Hg6BeS2Se5 (R3m)

Hg6BeS2Se5 was built from Cd6ZnS2Se5 (R3m; itself made from CdSe by substitution) by replacing Cd by Hg, then replacing Zn by Be.

Our DFT code relaxed the cell in r2SCAN, with our DFT code's soft PAW datasets, plane waves to 500 eV, Gaussian smearing of 0.02 eV. A copy was also relaxed with PBEsol (our DFT code) and the machine-learned potential MACE-MPA-0+D3(BJ).

Computing times, on virtual CPUs of a shared AMD EPYC server
Method | k-points | One run
r2SCAN (our DFT code) | 7×7×7 | 3.3 min on 2 CPUs
PBEsol (our DFT code) | 7×7×7 | 3.2 min on 1 CPU
MACE-MPA-0+D3(BJ) | n/a | under 1 s on 1 CPU
One run is the wall time to compute the 14-atom cell from scratch, at fixed geometry with those k-points, plus any analysis of its bands, orbitals and charges, which differs between methods.

The formation energy's elemental references include the S8 molecule.

data_Hg6BeS2Se5
_symmetry_space_group_name_H-M 'R3m'
_symmetry_Int_Tables_number 160
_cell_length_a 4.204
_cell_length_b 4.204
_cell_length_c 73.291
_cell_angle_alpha 90
_cell_angle_beta 90
_cell_angle_gamma 120
loop_
_atom_site_label
_atom_site_fract_x
_atom_site_fract_y
_atom_site_fract_z
S1 0 0 0.3965
S2 0 0 0.2488
Be1 0 0 0.1418
Se1 0 0 0.6817
Se2 0 0 0.1119
Se3 0 0 0.8164
Se4 0 0 0.5339
Se5 0 0 0.9645
Hg1 0 0 0.0004
Hg2 0 0 0.7177
Hg3 0 0 0.4309
Hg4 0 0 0.8524
Hg5 0 0 0.5699
Hg6 0 0 0.2832

At 0 K, r2SCAN finds no imaginary vibration at the zone centre, though MACE-MPA-0+D3(BJ) finds a vibration that is very soft or unstable.

Property | Method and value
Formation energy (eV/atom) | r2SCAN gives −0.285, PBEsol gives −0.234, MACE-MPA-0+D3(BJ) gives −0.216
Volume per atom (Å³) | r2SCAN gives 26.71, PBEsol gives 26.06, MACE-MPA-0+D3(BJ) gives 26.58
Bulk modulus (GPa) | PBEsol gives 55, MACE-MPA-0+D3(BJ) gives 52
Shear modulus (GPa) | PBEsol gives 15, MACE-MPA-0+D3(BJ) gives 12

It has no band gap in r2SCAN. VdW-DF2 in the program VASP disagrees on the volume per atom, giving 30.47 Å³.